Relaxed structures: La2Ag3CuSn4

One point defect at a time was put into La2Ag3CuSn4: Sn-on-Ag antisite (4-fold site); Cu-on-Ag antisite (5-fold site); Ag-on-Sn antisite (site 2 of 3). The perfect cell has 30 atoms. Its lattice was held, and the atoms relaxed.

La2Ag3CuSn4 (P-4m2), relaxed in r2SCAN:
{"group": "P-4m2", "cell": {"a": 4.591, "c": 11.393}, "sites": [["Ag", "1b", 0.5, 0.5, 0], ["Ag", "2g", 0, 0.5, 0.3574], ["Cu", "1a", 0, 0, 0], ["La", "2g", 0, 0.5, 0.7685], ["Sn", "1c", 0.5, 0.5, 0.5], ["Sn", "1d", 0, 0, 0.5], ["Sn", "2g", 0, 0.5, 0.124]]}

A neutral Sn-on-Ag antisite (4-fold site) in La2Ag3CuSn4 (P-4m2), 30-atom cell, relaxed in r2SCAN:
{"group": "C222", "cell": {"a": 6.493, "b": 19.479, "c": 11.393}, "sites": [["Ag", "4g", 0, 0.3286, 0], ["Ag", "4k", 0.25, 0.25, 0.6379], ["Ag", "8l", 0.2471, 0.0818, 0.3588], ["Cu", "2b", 0, 0.5, 0], ["Cu", "4g", 0, 0.1708, 0], ["La", "4k", 0.25, 0.25, 0.2375], ["La", "8l", 0.2497, 0.4159, 0.7599], ["Sn", "2a", 0, 0, 0], ["Sn", "2c", 0, 0.5, 0.5], ["Sn", "2d", 0, 0, 0.5], ["Sn", "4h", 0, 0.1661, 0.5], ["Sn", "4h", 0, 0.3349, 0.5], ["Sn", "4k", 0.25, 0.25, 0.8694], ["Sn", "8l", 0.2397, 0.4118, 0.1281]]}

A neutral Sn-on-Ag antisite (4-fold site) in La2Ag3CuSn4 (P-4m2), 30-atom cell, relaxed in PBEsol:
{"group": "C222", "cell": {"a": 6.426, "b": 19.277, "c": 11.264}, "sites": [["Ag", "4g", 0, 0.3282, 0], ["Ag", "4k", 0.25, 0.25, 0.638], ["Ag", "8l", 0.2474, 0.0819, 0.359], ["Cu", "2b", 0, 0.5, 0], ["Cu", "4g", 0, 0.1699, 0], ["La", "4k", 0.25, 0.25, 0.2391], ["La", "8l", 0.2493, 0.0836, 0.7597], ["Sn", "2a", 0, 0, 0], ["Sn", "2c", 0, 0.5, 0.5], ["Sn", "2d", 0, 0, 0.5], ["Sn", "4h", 0, 0.1661, 0.5], ["Sn", "4h", 0, 0.3348, 0.5], ["Sn", "4k", 0.25, 0.25, 0.8694], ["Sn", "8l", 0.2379, 0.4113, 0.1283]]}

A neutral Cu-on-Ag antisite (5-fold site) in La2Ag3CuSn4 (P-4m2), 30-atom cell, relaxed in r2SCAN:
30
Lattice="-4.5913 -4.5913 0 -9.1827 4.5913 0 0 0 -11.3926" pbc="T T T"
Cu -4.591 0 -11.381
Sn -11.478 0 -9.973
Sn -6.893 0.009 -9.981
Sn -2.29 -0.009 -9.981
La -4.592 -2.288 -8.754
La -4.591 2.288 -8.754
La -9.183 2.296 -8.713
Ag -11.478 0 -7.286
Ag -6.92 0.025 -7.31
Ag -2.263 -0.025 -7.31
Sn -6.887 -2.296 -5.699
Sn -4.591 0 -5.707
Sn -9.186 0.056 -5.62
Sn -11.42 2.295 -5.624
Sn -6.945 2.297 -5.624
Sn -9.179 4.536 -5.62
Cu -9.183 2.296 -4.158
Ag -4.591 -2.29 -4.06
Ag -4.592 2.29 -4.06
La -11.478 0 -2.693
La -6.889 -0.003 -2.652
La -2.293 0.003 -2.652
Sn -9.183 2.296 -1.617
Sn -9.214 -2.278 -1.38
Sn -4.56 -2.313 -1.38
Ag -6.887 -2.296 -0.003
Cu -9.185 0.081 -0.031
Ag -11.375 2.29 -0.025
Ag -6.991 2.301 -0.025
Cu -9.181 4.51 -0.031

A neutral Cu-on-Ag antisite (5-fold site) in La2Ag3CuSn4 (P-4m2), 30-atom cell, relaxed in PBEsol:
30
Lattice="-4.5435 -4.5435 0 -9.087 4.5435 0 0 0 -11.2641" pbc="T T T"
Cu -4.544 0 -11.253
Sn -11.359 0 -9.864
Sn -6.82 0.007 -9.869
Sn -2.267 -0.007 -9.869
La -4.542 -2.265 -8.642
La -9.087 2.272 -8.6
La -4.545 2.265 -8.642
Ag -11.359 0 -7.207
Ag -6.849 0.024 -7.226
Ag -2.238 -0.024 -7.226
Sn -6.815 -2.272 -5.635
Sn -9.092 0.043 -5.557
Sn -4.544 0 -5.646
Sn -11.313 2.27 -5.562
Sn -6.861 2.273 -5.562
Sn -9.082 4.501 -5.557
Cu -9.087 2.272 -4.122
Ag -4.548 -2.259 -4.006
Ag -4.539 2.259 -4.006
La -11.359 0 -2.68
La -6.816 -0.006 -2.633
La -2.271 0.006 -2.633
Sn -9.087 2.272 -1.611
Sn -4.505 -2.296 -1.355
Sn -9.125 -2.248 -1.355
Ag -6.815 -2.272 -0.005
Cu -9.087 0.093 -0.031
Ag -11.246 2.269 -0.024
Ag -6.929 2.275 -0.024
Cu -9.087 4.451 -0.031

A neutral Ag-on-Sn antisite (site 2 of 3) in La2Ag3CuSn4 (P-4m2), 30-atom cell, relaxed in r2SCAN:
{"group": "C222", "cell": {"a": 6.493, "b": 19.479, "c": 11.393}, "sites": [["Ag", "2b", 0, 0.5, 0], ["Ag", "2d", 0, 0, 0.5], ["Ag", "4g", 0, 0.1682, 0], ["Ag", "4k", 0.25, 0.25, 0.3623], ["Ag", "8l", 0.2449, 0.418, 0.6426], ["Cu", "2a", 0, 0, 0], ["Cu", "4g", 0, 0.332, 0], ["La", "4k", 0.25, 0.25, 0.764], ["La", "8l", 0.2489, 0.4159, 0.232], ["Sn", "2c", 0, 0.5, 0.5], ["Sn", "4h", 0, 0.1599, 0.5], ["Sn", "4h", 0, 0.3329, 0.5], ["Sn", "4k", 0.25, 0.25, 0.1278], ["Sn", "8l", 0.2488, 0.0835, 0.876]]}

A neutral Ag-on-Sn antisite (site 2 of 3) in La2Ag3CuSn4 (P-4m2), 30-atom cell, relaxed in PBEsol:
{"group": "C222", "cell": {"a": 6.426, "b": 19.277, "c": 11.264}, "sites": [["Ag", "2b", 0, 0.5, 0], ["Ag", "2d", 0, 0, 0.5], ["Ag", "4g", 0, 0.1687, 0], ["Ag", "4k", 0.25, 0.25, 0.3631], ["Ag", "8l", 0.2449, 0.4182, 0.6433], ["Cu", "2a", 0, 0, 0], ["Cu", "4g", 0, 0.3315, 0], ["La", "4k", 0.25, 0.25, 0.7633], ["La", "8l", 0.25, 0.4163, 0.2329], ["Sn", "2c", 0, 0.5, 0.5], ["Sn", "4h", 0, 0.1594, 0.5], ["Sn", "4h", 0, 0.3332, 0.5], ["Sn", "4k", 0.25, 0.25, 0.1286], ["Sn", "8l", 0.2492, 0.0839, 0.8767]]}
